Crystal record: VRu2Ga (Pm-3m)

This crystal was modelled from VRu2Ga (Fm-3m) by rearranging the V and Ga atoms into a pattern of space group Pm-3m.

Method
Structure relaxed by r2SCAN in the program VASP. Relaxed separately: PBEsol (GPAW), the machine-learned potential PET-MAD-S 1.6 and MS0 (VASP).

Computing times, on virtual CPUs of a shared Intel Xeon server
Method | k-points | One run
r2SCAN (VASP) | 5×5×5 | not given
r2SCAN (GPAW) | 5×5×5 | 13 min on 8 CPUs
PBEsol (GPAW) | 5×5×5 | 3.4 min on 2 CPUs
TPSS (VASP) | 5×5×5 | not given
MS0 (VASP) | 5×5×5 | not given
PET-MAD-S 1.6 | n/a | under 1 s on 1 CPU
One run is the wall time to compute the 16-atom cell from scratch, at fixed geometry with those k-points, plus any analysis of its bands, orbitals and charges, which differs between methods.

MS0 is the first meta-GGA “made simple”.

Structure
data_VRu2Ga
_symmetry_space_group_name_H-M 'Pm-3m'
_symmetry_Int_Tables_number 221
_cell_length_a 5.989
_cell_length_b 5.989
_cell_length_c 5.989
_cell_angle_alpha 90
_cell_angle_beta 90
_cell_angle_gamma 90
loop_
_atom_site_label
_atom_site_fract_x
_atom_site_fract_y
_atom_site_fract_z
V1 0 0 0.5
Ga1 0.5 0.5 0.5
Ga2 0 0.5 0.5
V2 0 0 0
Ru1 0.246 0.246 0.246

Properties
Property | Method and value
Formation energy (eV/atom) | r2SCAN gives −0.508, PBEsol gives −0.426, PET-MAD-S 1.6 gives −0.486, MS0 gives −0.580
Volume per atom (Å³) | r2SCAN gives 13.42, PBEsol gives 13.26, PET-MAD-S 1.6 gives 13.44, MS0 gives 13.34
Bulk modulus (GPa) | PET-MAD-S 1.6 gives 208

It has no band gap in r2SCAN.

Experiment
A sample of this composition has been made, with a cell that fits Fm-3m (quoted by Candan et al., 2018).

Stability
At 0 K, PET-MAD-S 1.6 finds no imaginary vibration at the zone centre. In r2SCAN another ordering, of space group Fm-3m, lies 52 meV/atom lower.